Relaxed structures: Rh2AgZn3

One point defect at a time was put into Rh2AgZn3: Zn vacancy (14-fold site); Ag-on-Zn antisite (14-fold site); Ag vacancy. The perfect cell has 24 atoms. Its lattice was held, and the atoms relaxed.

Rh2AgZn3 (Cmmm), relaxed in PBEsol:
{"group": "Cmmm", "cell": {"a": 4.205, "b": 12.659, "c": 3.083}, "sites": [["Ag", "2a", 0, 0, 0], ["Rh", "4i", 0, 0.3392, 0], ["Zn", "2c", 0, 0.5, 0.5], ["Zn", "4j", 0, 0.1761, 0.5]]}

Rh2AgZn3 (Cmmm), relaxed in r2SCAN+D3(BJ)+SOC:
{"group": "Cmmm", "cell": {"a": 4.202, "b": 12.656, "c": 3.076}, "sites": [["Ag", "2a", 0, 0, 0], ["Rh", "4i", 0, 0.3395, 0], ["Zn", "2c", 0, 0.5, 0.5], ["Zn", "4j", 0, 0.1765, 0.5]]}

A neutral Zn vacancy (14-fold site) in Rh2AgZn3 (Cmmm), 24-atom cell, relaxed in r2SCAN:
23
Lattice="2.1137 -6.3676 3.0956 2.1137 6.3676 3.0956 -4.2273 0 6.1912" pbc="T T T"
Ag -0.005 -0.018 3.088
Rh 2.094 2.044 3.083
Zn 2.11 -4.117 4.638
Zn 0 -2.269 4.643
Zn 2.111 -0.005 4.621
Zn 0 2.25 4.643
Zn 2.155 4.085 4.627
Zn -2.111 -0.005 4.666
Rh 0.017 -4.328 6.2
Rh -2.111 -2.07 6.202
Rh 2.114 -2.033 6.203
Ag 0.005 -0.018 6.199
Rh -2.094 2.044 6.204
Rh 2.096 2.04 6.182
Rh 0 4.335 6.179
Zn -2.114 -0.016 7.739
Zn 2.114 0.013 7.739
Zn 0.004 2.25 7.744
Zn -2.114 4.132 7.739
Zn -0.041 -2.283 7.755
Ag -2.119 -6.285 9.24
Rh -2.116 -2.07 9.276
Ag 0.006 0.083 9.333

A neutral Zn vacancy (14-fold site) in Rh2AgZn3 (Cmmm), 24-atom cell, relaxed in PBEsol:
23
Lattice="2.1024 -6.3295 3.0831 2.1024 6.3295 3.0831 -4.2048 0 6.1663" pbc="T T T"
Ag -0.006 -0.016 3.078
Rh 2.094 2.04 3.075
Zn 2.097 -4.108 4.628
Zn 0 -2.244 4.625
Zn -2.101 -0.011 4.649
Zn 2.101 -0.011 4.6
Zn 0 2.222 4.625
Zn 2.137 4.084 4.606
Rh 2.097 2.037 6.148
Rh 0.006 -4.292 6.184
Rh -2.098 -2.077 6.182
Rh 2.101 -2.029 6.18
Ag 0.006 -0.016 6.172
Rh -2.094 2.04 6.174
Rh 0.001 4.301 6.153
Zn -0.034 -2.246 7.727
Zn -2.102 -0.018 7.708
Zn 2.102 0.017 7.708
Zn 0.005 2.222 7.704
Zn -2.102 4.119 7.708
Ag -2.109 -6.248 9.202
Rh -2.107 -2.077 9.234
Ag 0.006 0.081 9.297

A neutral Zn vacancy (14-fold site) in Rh2AgZn3 (Cmmm), 24-atom cell, relaxed in r2SCAN+D3(BJ)+SOC:
23
Lattice="2.1012 -6.328 3.0759 2.1012 6.328 3.0759 -4.2024 0 6.1519" pbc="T T T"
Ag -0.005 -0.016 3.07
Rh 2.093 2.035 3.07
Zn 2.096 -4.1 4.618
Zn 0 -2.25 4.614
Zn -2.099 -0.012 4.639
Zn 2.099 -0.012 4.589
Zn 0 2.229 4.614
Zn 2.137 4.075 4.596
Rh 2.096 2.032 6.133
Rh 0 4.305 6.138
Rh 0.005 -4.296 6.171
Rh -2.098 -2.071 6.168
Rh 2.101 -2.023 6.165
Ag 0.005 -0.016 6.158
Rh -2.093 2.035 6.158
Zn -0.036 -2.253 7.708
Zn -2.101 -0.017 7.69
Zn 2.101 0.019 7.69
Zn 0.005 2.228 7.686
Zn -2.101 4.111 7.69
Ag -2.107 -6.245 9.179
Rh -2.104 -2.071 9.212
Ag 0.006 0.083 9.276

A neutral Ag-on-Zn antisite (14-fold site) in Rh2AgZn3 (Cmmm), 24-atom cell, relaxed in r2SCAN:
24
Lattice="2.1137 -6.3676 3.0956 2.1137 6.3676 3.0956 -4.2273 0 6.1912" pbc="T T T"
Rh 2.109 -1.987 3.122
Ag -0.003 -0.008 3.099
Rh 2.027 2.051 3.051
Ag 2.11 6.322 3.143
Zn 2.115 -4.108 4.571
Zn 0 -2.235 4.643
Zn -2.134 0.046 4.636
Zn 0 2.263 4.643
Zn 2.134 0.046 4.651
Zn 2.128 4.079 4.653
Rh 0.086 -4.325 6.14
Rh -2.109 -1.987 6.165
Rh 2.11 -2.04 6.181
Ag 0.003 -0.008 6.188
Rh 2.028 2.042 6.242
Rh -2.027 2.051 6.236
Rh 0.004 4.328 6.202
Ag -2.114 -4.205 7.739
Zn -0.015 -2.289 7.729
Zn -2.114 0.009 7.739
Zn 2.114 -0.022 7.739
Zn -2.114 4.133 7.739
Zn -0.001 2.26 7.811
Ag 0.004 -0.046 9.239

A neutral Ag-on-Zn antisite (14-fold site) in Rh2AgZn3 (Cmmm), 24-atom cell, relaxed in PBEsol:
24
Lattice="2.1024 -6.3295 3.0831 2.1024 6.3295 3.0831 -4.2048 0 6.1663" pbc="T T T"
Rh 2.021 2.046 3.04
Rh 2.098 -1.985 3.109
Ag -0.002 -0.005 3.086
Ag 2.099 6.283 3.131
Zn 2.104 -4.098 4.553
Zn 0 -2.207 4.625
Zn -2.125 0.046 4.617
Zn 2.125 0.046 4.632
Zn 0 2.236 4.625
Zn 2.118 4.066 4.635
Rh 0.08 -4.292 6.116
Rh -2.098 -1.985 6.141
Rh 2.099 -2.036 6.155
Ag 0.002 -0.005 6.163
Rh -2.021 2.046 6.21
Rh 2.022 2.038 6.217
Rh 0.004 4.293 6.178
Ag -2.102 -4.185 7.708
Zn -0.015 -2.263 7.698
Zn -2.102 0.008 7.708
Zn 2.102 -0.023 7.708
Zn -2.102 4.121 7.708
Zn -0.001 2.232 7.779
Ag 0.003 -0.047 9.201

A neutral Ag-on-Zn antisite (14-fold site) in Rh2AgZn3 (Cmmm), 24-atom cell, relaxed in r2SCAN+D3(BJ)+SOC:
24
Lattice="2.1012 -6.328 3.0759 2.1012 6.328 3.0759 -4.2024 0 6.1519" pbc="T T T"
Ag -0.003 -0.046 0.049
Rh 2.017 2.041 3.033
Rh 2.097 -1.98 3.102
Ag -0.002 -0.007 3.079
Zn 2.102 -4.09 4.543
Zn 0 -2.214 4.614
Zn -2.122 0.045 4.606
Zn 2.122 0.045 4.621
Zn 0 2.242 4.614
Zn 2.115 4.061 4.624
Rh 0.084 -4.295 6.102
Rh -2.097 -1.98 6.126
Rh 2.097 -2.03 6.142
Ag 0.002 -0.007 6.148
Rh -2.017 2.041 6.195
Rh 2.018 2.033 6.202
Rh 0.004 4.298 6.162
Ag -2.101 -4.183 7.69
Zn -0.014 -2.267 7.68
Zn -2.101 0.009 7.69
Zn 2.101 -0.021 7.69
Zn -2.101 4.114 7.69
Zn -0.001 2.238 7.761
Ag 0.003 -0.046 9.179

A neutral Ag vacancy in Rh2AgZn3 (Cmmm), 24-atom cell, relaxed in r2SCAN:
{"group": "C2/m", "cell": {"a": 7.497, "b": 12.735, "c": 7.497, "beta": 111.35}, "sites": [["Ag", "2d", 0, 0.5, 0.5], ["Ag", "4i", 0.2391, 0.5, 0.2601], ["Rh", "4g", 0, 0.3405, 0], ["Rh", "4h", 0, 0.1538, 0.5], ["Rh", "8j", 0.2458, 0.3359, 0.7491], ["Zn", "4i", 0.1128, 0, 0.3399], ["Zn", "4i", 0.154, 0.5, 0.8888], ["Zn", "8j", 0.1204, 0.1708, 0.8792], ["Zn", "8j", 0.1234, 0.3211, 0.3771]]}

A neutral Ag vacancy in Rh2AgZn3 (Cmmm), 24-atom cell, relaxed in PBEsol:
{"group": "C2/m", "cell": {"a": 7.463, "b": 12.659, "c": 7.463, "beta": 111.42}, "sites": [["Ag", "2d", 0, 0.5, 0.5], ["Ag", "4i", 0.2386, 0.5, 0.2608], ["Rh", "4g", 0, 0.3398, 0], ["Rh", "4h", 0, 0.1542, 0.5], ["Rh", "8j", 0.2451, 0.3348, 0.749], ["Zn", "4i", 0.1128, 0, 0.3391], ["Zn", "4i", 0.1542, 0.5, 0.8892], ["Zn", "8j", 0.12, 0.1692, 0.8792], ["Zn", "8j", 0.1236, 0.3221, 0.3773]]}

A neutral Ag vacancy in Rh2AgZn3 (Cmmm), 24-atom cell, relaxed in r2SCAN+D3(BJ)+SOC:
{"group": "C2/m", "cell": {"a": 7.45, "b": 12.656, "c": 7.45, "beta": 111.33}, "sites": [["Ag", "2d", 0, 0.5, 0.5], ["Ag", "4i", 0.2385, 0.5, 0.2607], ["Rh", "4g", 0, 0.3402, 0], ["Rh", "4h", 0, 0.1539, 0.5], ["Rh", "8j", 0.2458, 0.3355, 0.7494], ["Zn", "4i", 0.1121, 0, 0.3383], ["Zn", "4i", 0.155, 0.5, 0.8896], ["Zn", "8j", 0.1202, 0.1698, 0.8792], ["Zn", "8j", 0.1234, 0.3215, 0.3773]]}
